Relaxed structures: K2Ba2BiSb

In K2Ba2BiSb, every K atom was replaced by Na, Rb or Cs. Each began in the structure of K2Ba2BiSb, and the atoms and the lattice relaxed within its symmetry.

K2Ba2BiSb (P-4m2), relaxed in HSE06 (our DFT code):
{"group": "P-4m2", "cell": {"a": 5.873, "c": 16.616}, "sites": [["Ba", "1a", 0, 0, 0], ["Ba", "1d", 0, 0, 0.5], ["Ba", "2f", 0.5, 0.5, 0.2534], ["Bi", "2g", 0, 0.5, 0.1266], ["K", "1b", 0.5, 0.5, 0], ["K", "1c", 0.5, 0.5, 0.5], ["K", "2e", 0, 0, 0.2526], ["Sb", "2g", 0, 0.5, 0.6234]]}

K2Ba2BiSb (P-4m2), relaxed in LDA (VASP):
{"group": "P-4m2", "cell": {"a": 5.722, "c": 16.19}, "sites": [["Ba", "1a", 0, 0, 0], ["Ba", "1d", 0, 0, 0.5], ["Ba", "2f", 0.5, 0.5, 0.2538], ["Bi", "2g", 0, 0.5, 0.1268], ["K", "1b", 0.5, 0.5, 0], ["K", "1c", 0.5, 0.5, 0.5], ["K", "2e", 0, 0, 0.253], ["Sb", "2g", 0, 0.5, 0.6232]]}

K2Ba2BiSb (P-4m2), relaxed in PBE0 (our DFT code):
{"group": "P-4m2", "cell": {"a": 5.872, "c": 16.61}, "sites": [["Ba", "1a", 0, 0, 0], ["Ba", "1d", 0, 0, 0.5], ["Ba", "2f", 0.5, 0.5, 0.2534], ["Bi", "2g", 0, 0.5, 0.1266], ["K", "1b", 0.5, 0.5, 0], ["K", "1c", 0.5, 0.5, 0.5], ["K", "2e", 0, 0, 0.2526], ["Sb", "2g", 0, 0.5, 0.6234]]}

Na2Ba2BiSb (P-4m2), relaxed in PBEsol (our DFT code):
{"group": "P-4m2", "cell": {"a": 5.572, "c": 15.762}, "sites": [["Ba", "1a", 0, 0, 0], ["Ba", "1d", 0, 0, 0.5], ["Ba", "2f", 0.5, 0.5, 0.2536], ["Bi", "2g", 0, 0.5, 0.1267], ["Na", "1b", 0.5, 0.5, 0], ["Na", "1c", 0.5, 0.5, 0.5], ["Na", "2e", 0, 0, 0.2527], ["Sb", "2g", 0, 0.5, 0.6232]]}

Na2Ba2BiSb (P-4m2), relaxed in r2SCAN (our DFT code):
{"group": "P-4m2", "cell": {"a": 5.643, "c": 15.967}, "sites": [["Ba", "1a", 0, 0, 0], ["Ba", "1d", 0, 0, 0.5], ["Ba", "2f", 0.5, 0.5, 0.2533], ["Bi", "2g", 0, 0.5, 0.1266], ["Na", "1b", 0.5, 0.5, 0], ["Na", "1c", 0.5, 0.5, 0.5], ["Na", "2e", 0, 0, 0.2525], ["Sb", "2g", 0, 0.5, 0.6234]]}

Na2Ba2BiSb (P-4m2), relaxed in r2SCAN+D3(BJ)-ATM (our DFT code):
{"group": "P-4m2", "cell": {"a": 5.61, "c": 15.872}, "sites": [["Ba", "1a", 0, 0, 0], ["Ba", "1d", 0, 0, 0.5], ["Ba", "2f", 0.5, 0.5, 0.2533], ["Bi", "2g", 0, 0.5, 0.1266], ["Na", "1b", 0.5, 0.5, 0], ["Na", "1c", 0.5, 0.5, 0.5], ["Na", "2e", 0, 0, 0.2525], ["Sb", "2g", 0, 0.5, 0.6234]]}

Na2Ba2BiSb (P-4m2), relaxed in PBE0 (our DFT code):
{"group": "P-4m2", "cell": {"a": 5.635, "c": 15.941}, "sites": [["Ba", "1a", 0, 0, 0], ["Ba", "1d", 0, 0, 0.5], ["Ba", "2f", 0.5, 0.5, 0.2534], ["Bi", "2g", 0, 0.5, 0.1266], ["Na", "1b", 0.5, 0.5, 0], ["Na", "1c", 0.5, 0.5, 0.5], ["Na", "2e", 0, 0, 0.2524], ["Sb", "2g", 0, 0.5, 0.6234]]}

Rb2Ba2BiSb (P-4m2), relaxed in PBEsol (our DFT code):
{"group": "P-4m2", "cell": {"a": 5.899, "c": 16.692}, "sites": [["Ba", "1a", 0, 0, 0], ["Ba", "1d", 0, 0, 0.5], ["Ba", "2f", 0.5, 0.5, 0.2538], ["Bi", "2g", 0, 0.5, 0.1268], ["Rb", "1b", 0.5, 0.5, 0], ["Rb", "1c", 0.5, 0.5, 0.5], ["Rb", "2e", 0, 0, 0.2528], ["Sb", "2g", 0, 0.5, 0.6232]]}

Rb2Ba2BiSb (P-4m2), relaxed in r2SCAN (our DFT code):
{"group": "P-4m2", "cell": {"a": 5.985, "c": 16.934}, "sites": [["Ba", "1a", 0, 0, 0], ["Ba", "1d", 0, 0, 0.5], ["Ba", "2f", 0.5, 0.5, 0.2536], ["Bi", "2g", 0, 0.5, 0.1267], ["Rb", "1b", 0.5, 0.5, 0], ["Rb", "1c", 0.5, 0.5, 0.5], ["Rb", "2e", 0, 0, 0.2526], ["Sb", "2g", 0, 0.5, 0.6233]]}

Rb2Ba2BiSb (P-4m2), relaxed in r2SCAN+D3(BJ)-ATM (our DFT code):
{"group": "P-4m2", "cell": {"a": 5.95, "c": 16.834}, "sites": [["Ba", "1a", 0, 0, 0], ["Ba", "1d", 0, 0, 0.5], ["Ba", "2f", 0.5, 0.5, 0.2536], ["Bi", "2g", 0, 0.5, 0.1267], ["Rb", "1b", 0.5, 0.5, 0], ["Rb", "1c", 0.5, 0.5, 0.5], ["Rb", "2e", 0, 0, 0.2526], ["Sb", "2g", 0, 0.5, 0.6233]]}

Rb2Ba2BiSb (P-4m2), relaxed in PBE0 (our DFT code):
{"group": "P-4m2", "cell": {"a": 5.98, "c": 16.919}, "sites": [["Ba", "1a", 0, 0, 0], ["Ba", "1d", 0, 0, 0.5], ["Ba", "2f", 0.5, 0.5, 0.2535], ["Bi", "2g", 0, 0.5, 0.1267], ["Rb", "1b", 0.5, 0.5, 0], ["Rb", "1c", 0.5, 0.5, 0.5], ["Rb", "2e", 0, 0, 0.2526], ["Sb", "2g", 0, 0.5, 0.6233]]}

Cs2Ba2BiSb (P-4m2), relaxed in PBEsol (our DFT code):
{"group": "P-4m2", "cell": {"a": 6.012, "c": 17.013}, "sites": [["Ba", "1a", 0, 0, 0], ["Ba", "1d", 0, 0, 0.5], ["Ba", "2f", 0.5, 0.5, 0.2543], ["Bi", "2g", 0, 0.5, 0.1269], ["Cs", "1b", 0.5, 0.5, 0], ["Cs", "1c", 0.5, 0.5, 0.5], ["Cs", "2e", 0, 0, 0.253], ["Sb", "2g", 0, 0.5, 0.6231]]}

Cs2Ba2BiSb (P-4m2), relaxed in r2SCAN (our DFT code):
{"group": "P-4m2", "cell": {"a": 6.12, "c": 17.315}, "sites": [["Ba", "1a", 0, 0, 0], ["Ba", "1d", 0, 0, 0.5], ["Ba", "2f", 0.5, 0.5, 0.254], ["Bi", "2g", 0, 0.5, 0.1268], ["Cs", "1b", 0.5, 0.5, 0], ["Cs", "1c", 0.5, 0.5, 0.5], ["Cs", "2e", 0, 0, 0.2527], ["Sb", "2g", 0, 0.5, 0.6232]]}

Cs2Ba2BiSb (P-4m2), relaxed in LDA (VASP):
{"group": "P-4m2", "cell": {"a": 5.936, "c": 16.794}, "sites": [["Ba", "1a", 0, 0, 0], ["Ba", "1d", 0, 0, 0.5], ["Ba", "2f", 0.5, 0.5, 0.2547], ["Bi", "2g", 0, 0.5, 0.127], ["Cs", "1b", 0.5, 0.5, 0], ["Cs", "1c", 0.5, 0.5, 0.5], ["Cs", "2e", 0, 0, 0.2533], ["Sb", "2g", 0, 0.5, 0.623]]}

Cs2Ba2BiSb (P-4m2), relaxed in GAM (VASP):
{"group": "P-4m2", "cell": {"a": 6.288, "c": 17.797}, "sites": [["Ba", "1a", 0, 0, 0], ["Ba", "1d", 0, 0, 0.5], ["Ba", "2f", 0.5, 0.5, 0.2551], ["Bi", "2g", 0, 0.5, 0.1272], ["Cs", "1b", 0.5, 0.5, 0], ["Cs", "1c", 0.5, 0.5, 0.5], ["Cs", "2e", 0, 0, 0.2534], ["Sb", "2g", 0, 0.5, 0.6228]]}

Cs2Ba2BiSb (P-4m2), relaxed in r2SCAN+D3(BJ)-ATM (our DFT code):
{"group": "P-4m2", "cell": {"a": 6.083, "c": 17.211}, "sites": [["Ba", "1a", 0, 0, 0], ["Ba", "1d", 0, 0, 0.5], ["Ba", "2f", 0.5, 0.5, 0.2541], ["Bi", "2g", 0, 0.5, 0.1268], ["Cs", "1b", 0.5, 0.5, 0], ["Cs", "1c", 0.5, 0.5, 0.5], ["Cs", "2e", 0, 0, 0.2527], ["Sb", "2g", 0, 0.5, 0.6232]]}

Cs2Ba2BiSb (P-4m2), relaxed in PBE0 (our DFT code):
{"group": "P-4m2", "cell": {"a": 6.11, "c": 17.293}, "sites": [["Ba", "1a", 0, 0, 0], ["Ba", "1d", 0, 0, 0.5], ["Ba", "2f", 0.5, 0.5, 0.2539], ["Bi", "2g", 0, 0.5, 0.1267], ["Cs", "1b", 0.5, 0.5, 0], ["Cs", "1c", 0.5, 0.5, 0.5], ["Cs", "2e", 0, 0, 0.2527], ["Sb", "2g", 0, 0.5, 0.6233]]}

Rb2Ba2BiSb (P-4m2), held on the lattice of K2Ba2BiSb, relaxed in HSE06 (our DFT code):
{"group": "P-4m2", "cell": {"a": 5.874, "c": 16.614}, "sites": [["Ba", "1a", 0, 0, 0], ["Ba", "1d", 0, 0, 0.5], ["Ba", "2f", 0.5, 0.5, 0.2535], ["Bi", "2g", 0, 0.5, 0.1266], ["Rb", "1b", 0.5, 0.5, 0], ["Rb", "1c", 0.5, 0.5, 0.5], ["Rb", "2e", 0, 0, 0.2526], ["Sb", "2g", 0, 0.5, 0.6233]]}

Rb2Ba2BiSb (P-4m2), held on the lattice of K2Ba2BiSb, relaxed in PBEsol (our DFT code):
{"group": "P-4m2", "cell": {"a": 5.797, "c": 16.402}, "sites": [["Ba", "1a", 0, 0, 0], ["Ba", "1d", 0, 0, 0.5], ["Ba", "2f", 0.5, 0.5, 0.2538], ["Bi", "2g", 0, 0.5, 0.1268], ["Rb", "1b", 0.5, 0.5, 0], ["Rb", "1c", 0.5, 0.5, 0.5], ["Rb", "2e", 0, 0, 0.2529], ["Sb", "2g", 0, 0.5, 0.6232]]}

Rb2Ba2BiSb (P-4m2), held on the lattice of K2Ba2BiSb, relaxed in r2SCAN (our DFT code):
{"group": "P-4m2", "cell": {"a": 5.875, "c": 16.623}, "sites": [["Ba", "1a", 0, 0, 0], ["Ba", "1d", 0, 0, 0.5], ["Ba", "2f", 0.5, 0.5, 0.2535], ["Bi", "2g", 0, 0.5, 0.1267], ["Rb", "1b", 0.5, 0.5, 0], ["Rb", "1c", 0.5, 0.5, 0.5], ["Rb", "2e", 0, 0, 0.2526], ["Sb", "2g", 0, 0.5, 0.6233]]}

Rb2Ba2BiSb (P-4m2), held on the lattice of K2Ba2BiSb, relaxed in r2SCAN+D3(BJ)-ATM (our DFT code):
{"group": "P-4m2", "cell": {"a": 5.84, "c": 16.52}, "sites": [["Ba", "1a", 0, 0, 0], ["Ba", "1d", 0, 0, 0.5], ["Ba", "2f", 0.5, 0.5, 0.2536], ["Bi", "2g", 0, 0.5, 0.1267], ["Rb", "1b", 0.5, 0.5, 0], ["Rb", "1c", 0.5, 0.5, 0.5], ["Rb", "2e", 0, 0, 0.2527], ["Sb", "2g", 0, 0.5, 0.6233]]}

Rb2Ba2BiSb (P-4m2), held on the lattice of K2Ba2BiSb, relaxed in PBE0 (our DFT code):
{"group": "P-4m2", "cell": {"a": 5.871, "c": 16.613}, "sites": [["Ba", "1a", 0, 0, 0], ["Ba", "1d", 0, 0, 0.5], ["Ba", "2f", 0.5, 0.5, 0.2535], ["Bi", "2g", 0, 0.5, 0.1267], ["Rb", "1b", 0.5, 0.5, 0], ["Rb", "1c", 0.5, 0.5, 0.5], ["Rb", "2e", 0, 0, 0.2527], ["Sb", "2g", 0, 0.5, 0.6233]]}
